Relaxed structures: Zn2Ga3Al3

In Zn2Ga3Al3, a fraction x of the Al atoms was replaced by In. Every composition used one cell of 16 atoms with 6 of these sites, and the atoms and the lattice relaxed.

Zn2Ga3Al3 (C2/m), relaxed in PBEsol:
{"group": "C2/m", "cell": {"a": 5.676, "b": 15.918, "c": 4.013, "beta": 134.79}, "sites": [["Al", "2d", 0, 0.5, 0.5], ["Al", "4g", 0, 0.1282, 0], ["Ga", "2c", 0, 0, 0.5], ["Ga", "4g", 0, 0.3706, 0], ["Zn", "4h", 0, 0.2492, 0.5]]}

Zn2Ga3Al3 (C2/m), relaxed in r2SCAN:
{"group": "C2/m", "cell": {"a": 5.651, "b": 16.001, "c": 3.991, "beta": 134.77}, "sites": [["Al", "2b", 0, 0.5, 0], ["Al", "4h", 0, 0.1275, 0.5], ["Ga", "2a", 0, 0, 0], ["Ga", "4h", 0, 0.3713, 0.5], ["Zn", "4g", 0, 0.249, 0]]}

Zn4Ga6Al5In (C2/m), relaxed in r2SCAN:
{"group": "C2/m", "cell": {"a": 5.756, "b": 16.272, "c": 5.725, "beta": 91.06}, "sites": [["Al", "2b", 0, 0.5, 0], ["Al", "8j", 0.241, 0.3692, 0.7552], ["Ga", "2a", 0, 0, 0], ["Ga", "2d", 0, 0.5, 0.5], ["Ga", "8j", 0.2429, 0.3665, 0.2456], ["In", "2c", 0, 0, 0.5], ["Zn", "4g", 0, 0.2462, 0], ["Zn", "4h", 0, 0.2481, 0.5]]}

Zn2Ga3AlIn2 (C2/m), relaxed in PBEsol:
{"group": "C2/m", "cell": {"a": 6.01, "b": 16.425, "c": 4.249, "beta": 134.87}, "sites": [["Al", "2b", 0, 0.5, 0], ["Ga", "2a", 0, 0, 0], ["Ga", "4h", 0, 0.3731, 0.5], ["In", "4h", 0, 0.1313, 0.5], ["Zn", "4g", 0, 0.2494, 0]]}

Zn2Ga3AlIn2 (C2/m), relaxed in r2SCAN:
{"group": "C2/m", "cell": {"a": 6.023, "b": 16.509, "c": 4.255, "beta": 134.83}, "sites": [["Al", "2b", 0, 0.5, 0], ["Ga", "2a", 0, 0, 0], ["Ga", "4h", 0, 0.3744, 0.5], ["In", "4h", 0, 0.131, 0.5], ["Zn", "4g", 0, 0.2494, 0]]}

Zn4Ga6AlIn5 (C2/m), unstable to distortion according to a learned potential, relaxed in r2SCAN:
{"group": "C2/m", "cell": {"a": 6.1, "b": 16.726, "c": 6.114, "beta": 93.83}, "sites": [["Al", "2b", 0, 0.5, 0], ["Ga", "2a", 0, 0, 0], ["Ga", "2d", 0, 0.5, 0.5], ["Ga", "8j", 0.2499, 0.3659, 0.2417], ["In", "2c", 0, 0, 0.5], ["In", "8j", 0.238, 0.3674, 0.7502], ["Zn", "4g", 0, 0.2485, 0], ["Zn", "4h", 0, 0.2441, 0.5]]}

Zn2Ga3In3 (C2/m), relaxed in PBEsol:
{"group": "C2/m", "cell": {"a": 6.109, "b": 16.959, "c": 4.165, "beta": 132.75}, "sites": [["Ga", "2a", 0, 0, 0], ["Ga", "4h", 0, 0.36, 0.5], ["In", "2b", 0, 0.5, 0], ["In", "4h", 0, 0.1347, 0.5], ["Zn", "4g", 0, 0.2516, 0]]}

Zn2Ga3In3 (C2/m), relaxed in r2SCAN:
{"group": "C2/m", "cell": {"a": 5.955, "b": 17.687, "c": 4.185, "beta": 132.78}, "sites": [["Ga", "2a", 0, 0, 0], ["Ga", "4h", 0, 0.355, 0.5], ["In", "2b", 0, 0.5, 0], ["In", "4h", 0, 0.1336, 0.5], ["Zn", "4g", 0, 0.2505, 0]]}
